Relaxed structures: Ni3AuSn2Sb

Biaxial strain was applied to Ni3AuSn2Sb in the (001) plane. Positive strain is tensile. Indices refer to the conventional cell of the ordered crystal (Cm). The atoms and the rest of the lattice relaxed, so that the only stress is the imposed one.

Ni3AuSn2Sb (Cm), relaxed in PBEsol:
{"group": "Cm", "cell": {"a": 11.915, "b": 4.01, "c": 5.244, "beta": 108.35}, "sites": [["Au", "2a", 0.1753, 0, 0.8086], ["Ni", "2a", 0.0008, 0, 0.0209], ["Ni", "2a", 0.2117, 0, 0.3312], ["Ni", "2a", 0.2951, 0.5, 0.6419], ["Sb", "2a", 0.0751, 0.5, 0.3454], ["Sn", "2a", 0.3119, 0.5, 0.1521], ["Sn", "2a", 0.43, 0, 0.6999]]}

Ni3AuSn2Sb (Cm), +1% biaxial strain in the (001) plane, relaxed in r2SCAN:
{"group": "Cm", "cell": {"a": 12.127, "b": 4.083, "c": 5.222, "beta": 108.45}, "sites": [["Au", "2a", 0.1785, 0, 0.8121], ["Ni", "2a", 0.2097, 0, 0.3307], ["Ni", "2a", 0.2969, 0.5, 0.6397], ["Ni", "2a", 0.4999, 0.5, 0.0212], ["Sb", "2a", 0.0768, 0.5, 0.3482], ["Sn", "2a", 0.3105, 0.5, 0.1503], ["Sn", "2a", 0.4278, 0, 0.6978]]}

Ni3AuSn2Sb (Cm), +1% biaxial strain in the (001) plane, relaxed in PBEsol:
{"group": "Cm", "cell": {"a": 12.034, "b": 4.051, "c": 5.201, "beta": 108.62}, "sites": [["Au", "2a", 0.1754, 0, 0.808], ["Ni", "2a", 0.0008, 0, 0.0213], ["Ni", "2a", 0.2112, 0, 0.3306], ["Ni", "2a", 0.2957, 0.5, 0.6419], ["Sb", "2a", 0.0763, 0.5, 0.3471], ["Sn", "2a", 0.3118, 0.5, 0.1517], ["Sn", "2a", 0.4287, 0, 0.6995]]}

Ni3AuSn2Sb (Cm), +2% biaxial strain in the (001) plane, relaxed in r2SCAN:
{"group": "Cm", "cell": {"a": 12.247, "b": 4.123, "c": 5.188, "beta": 108.79}, "sites": [["Au", "2a", 0.1786, 0, 0.8119], ["Ni", "2a", 0.209, 0, 0.3308], ["Ni", "2a", 0.2977, 0.5, 0.6394], ["Ni", "2a", 0.4999, 0.5, 0.0215], ["Sb", "2a", 0.0779, 0.5, 0.3497], ["Sn", "2a", 0.3101, 0.5, 0.1493], ["Sn", "2a", 0.4268, 0, 0.6974]]}

Ni3AuSn2Sb (Cm), +2% biaxial strain in the (001) plane, relaxed in PBEsol:
{"group": "Cm", "cell": {"a": 12.153, "b": 4.091, "c": 5.165, "beta": 108.94}, "sites": [["Au", "2a", 0.1754, 0, 0.8074], ["Ni", "2a", 0.0009, 0, 0.0216], ["Ni", "2a", 0.2107, 0, 0.3304], ["Ni", "2a", 0.2963, 0.5, 0.6416], ["Sb", "2a", 0.0775, 0.5, 0.3487], ["Sn", "2a", 0.3116, 0.5, 0.1511], ["Sn", "2a", 0.4277, 0, 0.6993]]}

Ni3AuSn2Sb (Cm), +3% biaxial strain in the (001) plane, relaxed in r2SCAN:
{"group": "Cm", "cell": {"a": 12.367, "b": 4.164, "c": 5.159, "beta": 109.18}, "sites": [["Au", "2a", 0.1789, 0, 0.8121], ["Ni", "2a", 0.2084, 0, 0.3311], ["Ni", "2a", 0.2983, 0.5, 0.6387], ["Ni", "2a", 0.4998, 0.5, 0.0218], ["Sb", "2a", 0.0788, 0.5, 0.3511], ["Sn", "2a", 0.3098, 0.5, 0.1481], ["Sn", "2a", 0.426, 0, 0.697]]}

Ni3AuSn2Sb (Cm), +3% biaxial strain in the (001) plane, relaxed in PBEsol:
{"group": "Cm", "cell": {"a": 12.272, "b": 4.131, "c": 5.134, "beta": 109.32}, "sites": [["Au", "2a", 0.1752, 0, 0.8069], ["Ni", "2a", 0.0009, 0, 0.022], ["Ni", "2a", 0.2103, 0, 0.3306], ["Ni", "2a", 0.297, 0.5, 0.6411], ["Sb", "2a", 0.0785, 0.5, 0.3503], ["Sn", "2a", 0.3113, 0.5, 0.1502], ["Sn", "2a", 0.4268, 0, 0.699]]}

Ni3AuSn2Sb (Cm), +3% biaxial strain in the (001) plane, other dimensions held, relaxed in r2SCAN:
{"group": "Cm", "cell": {"a": 12.367, "b": 4.164, "c": 5.277, "beta": 108.68}, "sites": [["Au", "2a", 0.1825, 0, 0.8174], ["Ni", "2a", 0.2072, 0, 0.3318], ["Ni", "2a", 0.2977, 0.5, 0.6365], ["Ni", "2a", 0.4993, 0.5, 0.0201], ["Sb", "2a", 0.0781, 0.5, 0.3491], ["Sn", "2a", 0.3092, 0.5, 0.1477], ["Sn", "2a", 0.4259, 0, 0.6973]]}

Ni3AuSn2Sb (Cm), +3% biaxial strain in the (001) plane, other dimensions held, relaxed in PBEsol:
{"group": "Cm", "cell": {"a": 12.272, "b": 4.131, "c": 5.259, "beta": 108.86}, "sites": [["Au", "2a", 0.1786, 0, 0.8123], ["Ni", "2a", 0.0006, 0, 0.0199], ["Ni", "2a", 0.2093, 0, 0.3316], ["Ni", "2a", 0.2963, 0.5, 0.6394], ["Sb", "2a", 0.0778, 0.5, 0.3482], ["Sn", "2a", 0.3105, 0.5, 0.1491], ["Sn", "2a", 0.4269, 0, 0.6993]]}
